Relaxed structures: TiIrAs

In TiIrAs, one As atom in 16 was replaced by P, Ge or Sb. All runs used one cell of 48 atoms, in which the atoms and the lattice relaxed.

TiIrAs (F-43m), relaxed in r2SCAN+D3(BJ)-ATM:
{"group": "F-43m", "cell": {"a": 5.885}, "sites": [["As", "4b", 0, 0, 0.5], ["Ir", "4d", 0.25, 0.25, 0.75], ["Ti", "4a", 0, 0, 0]]}

P substituting for As in TiIrAs (F-43m), 1 in 16, relaxed in r2SCAN:
{"group": "I-43m", "cell": {"a": 11.786}, "sites": [["As", "6b", 0, 0, 0.5], ["As", "24g", 0.0002, 0.2497, 0.2497], ["Ir", "8c", 0.1222, 0.1222, 0.8778], ["Ir", "24g", 0.1251, 0.3746, 0.6254], ["P", "2a", 0, 0, 0], ["Ti", "8c", 0.2492, 0.2492, 0.7508], ["Ti", "12d", 0, 0.25, 0.5], ["Ti", "12e", 0, 0, 0.2488]]}

P substituting for As in TiIrAs (F-43m), 1 in 16, relaxed in PBEsol:
{"group": "I-43m", "cell": {"a": 11.73}, "sites": [["As", "6b", 0, 0, 0.5], ["As", "24g", 0.0001, 0.2496, 0.2496], ["Ir", "8c", 0.1221, 0.1221, 0.8779], ["Ir", "24g", 0.1251, 0.3746, 0.6254], ["P", "2a", 0, 0, 0], ["Ti", "8c", 0.2491, 0.2491, 0.7509], ["Ti", "12d", 0, 0.25, 0.5], ["Ti", "12e", 0, 0, 0.2488]]}

P substituting for As in TiIrAs (F-43m), 1 in 16, relaxed in r2SCAN+D3(BJ)-ATM:
{"group": "I-43m", "cell": {"a": 11.753}, "sites": [["As", "6b", 0, 0, 0.5], ["As", "24g", 0.0001, 0.2497, 0.2497], ["Ir", "8c", 0.1222, 0.1222, 0.8778], ["Ir", "24g", 0.1251, 0.3746, 0.6254], ["P", "2a", 0, 0, 0], ["Ti", "8c", 0.2492, 0.2492, 0.7508], ["Ti", "12d", 0, 0.25, 0.5], ["Ti", "12e", 0, 0, 0.2488]]}

Ge substituting for As in TiIrAs (F-43m), 1 in 16, relaxed in r2SCAN:
{"group": "I-43m", "cell": {"a": 11.805}, "sites": [["As", "6b", 0, 0, 0.5], ["As", "24g", 0.0002, 0.25, 0.75], ["Ge", "2a", 0, 0, 0], ["Ir", "8c", 0.1256, 0.1256, 0.8744], ["Ir", "24g", 0.125, 0.3749, 0.6251], ["Ti", "8c", 0.2495, 0.2495, 0.2495], ["Ti", "12d", 0, 0.25, 0.5], ["Ti", "12e", 0, 0, 0.2486]]}

Ge substituting for As in TiIrAs (F-43m), 1 in 16, relaxed in PBEsol:
{"group": "I-43m", "cell": {"a": 11.75}, "sites": [["As", "6b", 0, 0, 0.5], ["As", "24g", 0.0002, 0.25, 0.75], ["Ge", "2a", 0, 0, 0], ["Ir", "8c", 0.1257, 0.1257, 0.8743], ["Ir", "24g", 0.125, 0.375, 0.625], ["Ti", "8c", 0.2495, 0.2495, 0.2495], ["Ti", "12d", 0, 0.25, 0.5], ["Ti", "12e", 0, 0, 0.2487]]}

Ge substituting for As in TiIrAs (F-43m), 1 in 16, relaxed in r2SCAN+D3(BJ)-ATM:
{"group": "I-43m", "cell": {"a": 11.773}, "sites": [["As", "6b", 0, 0, 0.5], ["As", "24g", 0.0002, 0.25, 0.75], ["Ge", "2a", 0, 0, 0], ["Ir", "8c", 0.1256, 0.1256, 0.8744], ["Ir", "24g", 0.125, 0.375, 0.625], ["Ti", "8c", 0.2495, 0.2495, 0.2495], ["Ti", "12d", 0, 0.25, 0.5], ["Ti", "12e", 0, 0, 0.2486]]}

Sb substituting for As in TiIrAs (F-43m), 1 in 16, relaxed in r2SCAN:
{"group": "I-43m", "cell": {"a": 11.833}, "sites": [["As", "6b", 0, 0, 0.5], ["As", "24g", 0.0004, 0.2504, 0.7496], ["Ir", "8c", 0.1281, 0.1281, 0.8719], ["Ir", "24g", 0.1246, 0.1246, 0.3753], ["Sb", "2a", 0, 0, 0], ["Ti", "8c", 0.2486, 0.2486, 0.2486], ["Ti", "12d", 0, 0.25, 0.5], ["Ti", "12e", 0, 0, 0.2528]]}

Sb substituting for As in TiIrAs (F-43m), 1 in 16, relaxed in PBEsol:
{"group": "I-43m", "cell": {"a": 11.777}, "sites": [["As", "6b", 0, 0, 0.5], ["As", "24g", 0.0003, 0.2504, 0.7496], ["Ir", "8c", 0.1283, 0.1283, 0.8717], ["Ir", "24g", 0.1246, 0.1246, 0.3753], ["Sb", "2a", 0, 0, 0], ["Ti", "8c", 0.2486, 0.2486, 0.2486], ["Ti", "12d", 0, 0.25, 0.5], ["Ti", "12e", 0, 0, 0.2527]]}

Sb substituting for As in TiIrAs (F-43m), 1 in 16, relaxed in r2SCAN+D3(BJ)-ATM:
{"group": "I-43m", "cell": {"a": 11.801}, "sites": [["As", "6b", 0, 0, 0.5], ["As", "24g", 0.0004, 0.2504, 0.7496], ["Ir", "8c", 0.1282, 0.1282, 0.8718], ["Ir", "24g", 0.1246, 0.1246, 0.3753], ["Sb", "2a", 0, 0, 0], ["Ti", "8c", 0.2486, 0.2486, 0.2486], ["Ti", "12d", 0, 0.25, 0.5], ["Ti", "12e", 0, 0, 0.2528]]}
